Relaxed structures: Cu3AsS4

In Cu3AsS4, every S atom was replaced by Se or Te. Each began in the structure of Cu3AsS4, and the atoms and the lattice relaxed within its symmetry.

Cu3AsS4 (Pmn21), relaxed in PBEsol (VASP):
{"group": "Pmn2_1", "cell": {"a": 7.334, "b": 6.362, "c": 6.087}, "sites": [["As", "2a", 0, 0.1697, 0.5005], ["Cu", "2a", 0, 0.84, 0.9989], ["Cu", "4b", 0.2493, 0.6722, 0.4937], ["S", "2a", 0, 0.1726, 0.129], ["S", "2a", 0, 0.8377, 0.628], ["S", "4b", 0.2479, 0.6607, 0.1246]]}

Cu3AsSe4 (Pmn21), relaxed in PBEsol (VASP):
{"group": "Pmn2_1", "cell": {"a": 7.778, "b": 6.712, "c": 6.431}, "sites": [["As", "2a", 0, 0.1691, 0.5002], ["Cu", "2a", 0, 0.8383, 0.9999], ["Cu", "4b", 0.2487, 0.6726, 0.495], ["Se", "2a", 0, 0.1719, 0.1174], ["Se", "2a", 0, 0.8284, 0.6308], ["Se", "4b", 0.2418, 0.658, 0.1273]]}

Cu3AsSe4 (Pmn21), held on the lattice of Cu3AsS4, relaxed in PBEsol (VASP):
{"group": "Pmn2_1", "cell": {"a": 7.335, "b": 6.362, "c": 6.087}, "sites": [["As", "2a", 0, 0.1184, 0.4663], ["Cu", "2a", 0, 0.8521, 0.1449], ["Cu", "4b", 0.2014, 0.7017, 0.4557], ["Se", "2a", 0, 0.2215, 0.0785], ["Se", "2a", 0, 0.8324, 0.7191], ["Se", "4b", 0.2398, 0.3505, 0.5864]]}
